Relaxed structures: CuInO2

In CuInO2, one O atom in 14 was replaced by P, S or Se. All runs used one cell of 28 atoms, in which the atoms and the lattice relaxed.

CuInO2 (R-3m), relaxed in r2SCAN:
{"group": "R-3m", "cell": {"a": 3.307, "c": 17.318}, "sites": [["Cu", "3a", 0, 0, 0], ["In", "3b", 0, 0, 0.5], ["O", "6c", 0, 0, 0.1056]]}

P substituting for O in CuInO2 (R-3m), 1 in 14, spin-polarized, relaxed in r2SCAN:
{"group": "R3", "cell": {"a": 8.86, "c": 17.674}, "sites": [["Cu", "3a", 0, 0, 0.9795], ["Cu", "9b", 0.0488, 0.8077, 0.6672], ["Cu", "9b", 0.1355, 0.4165, 0.0037], ["In", "3a", 0, 0, 0.5023], ["In", "9b", 0.0493, 0.8021, 0.1748], ["In", "9b", 0.1382, 0.4282, 0.4942], ["O", "3a", 0, 0, 0.8786], ["O", "9b", 0.0409, 0.8044, 0.7707], ["O", "9b", 0.0526, 0.8129, 0.563], ["O", "9b", 0.1334, 0.4146, 0.9006], ["O", "9b", 0.1468, 0.4363, 0.1077], ["P", "3a", 0, 0, 0.094]]}

P substituting for O in CuInO2 (R-3m), 1 in 14, spin-polarized, relaxed in PBEsol:
{"group": "R3", "cell": {"a": 8.853, "c": 17.612}, "sites": [["Cu", "3a", 0, 0, 0.9794], ["Cu", "9b", 0.0507, 0.8079, 0.6671], ["Cu", "9b", 0.1358, 0.4161, 0.0037], ["In", "3a", 0, 0, 0.5021], ["In", "9b", 0.0493, 0.802, 0.176], ["In", "9b", 0.1379, 0.4279, 0.4934], ["O", "3a", 0, 0, 0.8783], ["O", "9b", 0.042, 0.8036, 0.7704], ["O", "9b", 0.0541, 0.814, 0.5632], ["O", "9b", 0.1335, 0.4149, 0.9007], ["O", "9b", 0.1474, 0.4349, 0.1074], ["P", "3a", 0, 0, 0.0942]]}

P substituting for O in CuInO2 (R-3m), 1 in 14, spin-polarized, relaxed in r2SCAN+rVV10:
{"group": "R3", "cell": {"a": 8.811, "c": 17.661}, "sites": [["Cu", "3a", 0, 0, 0.0209], ["Cu", "9b", 0.0533, 0.2506, 0.6628], ["Cu", "9b", 0.141, 0.7165, 0.9995], ["In", "3a", 0, 0, 0.4974], ["In", "9b", 0.0432, 0.2387, 0.1729], ["In", "9b", 0.1356, 0.7159, 0.4914], ["O", "3a", 0, 0, 0.1216], ["O", "9b", 0.045, 0.2307, 0.559], ["O", "9b", 0.052, 0.2517, 0.7659], ["O", "9b", 0.1371, 0.7077, 0.8962], ["O", "9b", 0.1468, 0.7205, 0.1035], ["P", "3a", 0, 0, 0.9065]]}

S substituting for O in CuInO2 (R-3m), 1 in 14, relaxed in r2SCAN:
{"group": "R3", "cell": {"a": 8.841, "c": 17.595}, "sites": [["Cu", "3a", 0, 0, 0.02], ["Cu", "9b", 0.0516, 0.242, 0.664], ["Cu", "9b", 0.1415, 0.7183, 0.999], ["In", "3a", 0, 0, 0.4982], ["In", "9b", 0.0433, 0.2392, 0.1729], ["In", "9b", 0.1336, 0.7164, 0.4902], ["O", "3a", 0, 0, 0.1211], ["O", "9b", 0.0496, 0.2348, 0.5589], ["O", "9b", 0.0497, 0.2441, 0.7686], ["O", "9b", 0.1351, 0.7098, 0.8947], ["O", "9b", 0.1506, 0.7241, 0.1035], ["S", "3a", 0, 0, 0.9055]]}

S substituting for O in CuInO2 (R-3m), 1 in 14, relaxed in PBEsol:
{"group": "R3", "cell": {"a": 8.84, "c": 17.533}, "sites": [["Cu", "3a", 0, 0, 0.0197], ["Cu", "9b", 0.0528, 0.2445, 0.6639], ["Cu", "9b", 0.141, 0.7194, 0.9991], ["In", "3a", 0, 0, 0.4985], ["In", "9b", 0.0433, 0.2391, 0.1733], ["In", "9b", 0.1338, 0.7164, 0.4897], ["O", "3a", 0, 0, 0.121], ["O", "9b", 0.0499, 0.2448, 0.7681], ["O", "9b", 0.0502, 0.2353, 0.5592], ["O", "9b", 0.1348, 0.7101, 0.8951], ["O", "9b", 0.151, 0.7247, 0.1034], ["S", "3a", 0, 0, 0.9049]]}

S substituting for O in CuInO2 (R-3m), 1 in 14, relaxed in r2SCAN+rVV10:
{"group": "R3", "cell": {"a": 8.796, "c": 17.579}, "sites": [["Cu", "3a", 0, 0, 0.0202], ["Cu", "9b", 0.0523, 0.2424, 0.6639], ["Cu", "9b", 0.1414, 0.719, 0.999], ["In", "3a", 0, 0, 0.4981], ["In", "9b", 0.0432, 0.2392, 0.1732], ["In", "9b", 0.1337, 0.7164, 0.4899], ["O", "3a", 0, 0, 0.1211], ["O", "9b", 0.0498, 0.2443, 0.7683], ["O", "9b", 0.0503, 0.2349, 0.559], ["O", "9b", 0.1346, 0.7098, 0.8949], ["O", "9b", 0.1511, 0.7251, 0.1034], ["S", "3a", 0, 0, 0.9057]]}

S substituting for O in CuInO2 (R-3m), 1 in 14, relaxed in HSE06:
{"group": "R3", "cell": {"a": 8.849, "c": 17.633}, "sites": [["Cu", "3a", 0, 0, 0.0201], ["Cu", "9b", 0.0509, 0.2415, 0.664], ["Cu", "9b", 0.1415, 0.7175, 0.9989], ["In", "3a", 0, 0, 0.4983], ["In", "9b", 0.0433, 0.2391, 0.1723], ["In", "9b", 0.1334, 0.7165, 0.4909], ["O", "3a", 0, 0, 0.1212], ["O", "9b", 0.0482, 0.2343, 0.5585], ["O", "9b", 0.0496, 0.2434, 0.7691], ["O", "9b", 0.1357, 0.7097, 0.8942], ["O", "9b", 0.1496, 0.7226, 0.1038], ["S", "3a", 0, 0, 0.9051]]}

Se substituting for O in CuInO2 (R-3m), 1 in 14, relaxed in r2SCAN:
{"group": "R3", "cell": {"a": 8.869, "c": 17.682}, "sites": [["Cu", "3a", 0, 0, 0.0264], ["Cu", "9b", 0.0529, 0.2431, 0.6632], ["Cu", "9b", 0.141, 0.7194, 0.9986], ["In", "3a", 0, 0, 0.4978], ["In", "9b", 0.0419, 0.2396, 0.1747], ["In", "9b", 0.1309, 0.717, 0.4872], ["O", "3a", 0, 0, 0.1261], ["O", "9b", 0.0499, 0.2337, 0.5584], ["O", "9b", 0.0504, 0.2457, 0.7676], ["O", "9b", 0.1324, 0.7084, 0.8949], ["O", "9b", 0.1532, 0.727, 0.1028], ["Se", "3a", 0, 0, 0.9074]]}

Se substituting for O in CuInO2 (R-3m), 1 in 14, relaxed in PBEsol:
{"group": "R3", "cell": {"a": 8.867, "c": 17.619}, "sites": [["Cu", "3a", 0, 0, 0.0262], ["Cu", "9b", 0.0549, 0.2467, 0.6631], ["Cu", "9b", 0.1402, 0.7213, 0.9988], ["In", "3a", 0, 0, 0.4982], ["In", "9b", 0.0418, 0.2395, 0.1753], ["In", "9b", 0.131, 0.7169, 0.4865], ["O", "3a", 0, 0, 0.1262], ["O", "9b", 0.0507, 0.2468, 0.7671], ["O", "9b", 0.0509, 0.2345, 0.5587], ["O", "9b", 0.1319, 0.7087, 0.8953], ["O", "9b", 0.1539, 0.728, 0.1027], ["Se", "3a", 0, 0, 0.9067]]}

Se substituting for O in CuInO2 (R-3m), 1 in 14, relaxed in r2SCAN+rVV10:
{"group": "R3", "cell": {"a": 8.824, "c": 17.664}, "sites": [["Cu", "3a", 0, 0, 0.9734], ["Cu", "9b", 0.0536, 0.8075, 0.668], ["Cu", "9b", 0.1435, 0.4231, 0.0035], ["In", "3a", 0, 0, 0.5024], ["In", "9b", 0.0503, 0.7977, 0.1798], ["In", "9b", 0.1355, 0.427, 0.4916], ["O", "3a", 0, 0, 0.8738], ["O", "9b", 0.0416, 0.7985, 0.7716], ["O", "9b", 0.0615, 0.8205, 0.564], ["O", "9b", 0.1378, 0.4207, 0.8993], ["O", "9b", 0.1502, 0.4327, 0.1082], ["Se", "3a", 0, 0, 0.0924]]}

Se substituting for O in CuInO2 (R-3m), 1 in 14, relaxed in HSE06:
{"group": "R3", "cell": {"a": 8.876, "c": 17.727}, "sites": [["Cu", "3a", 0, 0, 0.0264], ["Cu", "9b", 0.0521, 0.2426, 0.6633], ["Cu", "9b", 0.141, 0.7184, 0.9985], ["In", "3a", 0, 0, 0.4979], ["In", "9b", 0.042, 0.2394, 0.174], ["In", "9b", 0.1307, 0.7171, 0.4882], ["O", "3a", 0, 0, 0.1261], ["O", "9b", 0.0483, 0.2332, 0.5579], ["O", "9b", 0.0504, 0.2449, 0.7682], ["O", "9b", 0.1333, 0.7084, 0.8943], ["O", "9b", 0.1518, 0.7249, 0.1032], ["Se", "3a", 0, 0, 0.9071]]}
